Relaxed structures: HfSnO4

Films of HfSnO4 with (001) faces were cut to different thicknesses. Each has the bulk's composition, and bare surfaces. Indices refer to the conventional cell of the ordered crystal (P2/c). On the tetragonal axes of the simpler crystal in which Sn and Hf aren't told apart, (001) is of the type {001}. The in-plane lattice was held at the bulk's, and all atoms relaxed.

The (001) surface of HfSnO4 (P2/c), 5.3 Å film, relaxed in PBE (GPAW):
12
Lattice="5.6908 0 0 0 5.6888 0 0 0 16.6933" pbc="T T F"
O 3.529 2.143 6.526
O 0.702 4.969 6.526
Hf 4.962 0.713 7.048
Sn 2.105 3.546 7.066
O 0.688 2.129 7.517
O 3.539 4.979 7.589
O 4.959 0.71 9.105
O 2.119 3.56 9.176
Sn 0.702 2.143 9.628
Hf 3.536 4.976 9.645
O 2.106 0.72 10.167
O 4.969 3.546 10.167

The (001) surface of HfSnO4 (P2/c), 7.9 Å film, relaxed in PBE (GPAW):
18
Lattice="5.6908 0 0 0 5.6888 0 0 0 19.3418" pbc="T T F"
O 3.532 2.137 6.537
O 0.693 4.956 6.538
Hf 4.951 0.696 7.047
Sn 2.106 3.54 7.07
O 3.53 4.978 7.543
O 0.696 2.111 7.562
O 4.952 0.713 9.112
O 2.107 3.559 9.182
Sn 0.683 2.152 9.671
Hf 3.528 4.977 9.671
O 2.105 0.713 10.23
O 4.949 3.559 10.16
O 0.67 2.111 11.78
O 3.526 4.978 11.799
Hf 2.106 0.696 12.295
Sn 4.951 3.54 12.271
O 3.525 2.137 12.804
O 0.672 4.956 12.804

The (001) surface of HfSnO4 (P2/c), 10.6 Å film, relaxed in PBE (GPAW):
24
Lattice="5.6908 0 0 0 5.6888 0 0 0 21.9902" pbc="T T F"
O 3.523 2.14 6.537
O 0.701 4.975 6.543
Hf 4.95 0.708 7.048
Sn 2.105 3.549 7.071
O 3.542 4.975 7.541
O 0.68 2.138 7.562
O 4.945 0.729 9.115
O 2.114 3.563 9.186
Sn 0.683 2.161 9.673
Hf 3.518 4.997 9.667
O 2.097 0.719 10.189
O 4.962 3.582 10.202
O 0.653 2.106 11.788
O 3.518 4.97 11.801
Hf 2.096 0.692 12.323
Sn 4.931 3.528 12.317
O 3.501 2.126 12.804
O 0.67 4.959 12.875
O 2.073 0.714 14.45
O 4.935 3.551 14.429
Sn 3.51 2.14 14.919
Hf 0.665 4.981 14.942
O 4.914 0.714 15.447
O 2.092 3.549 15.453
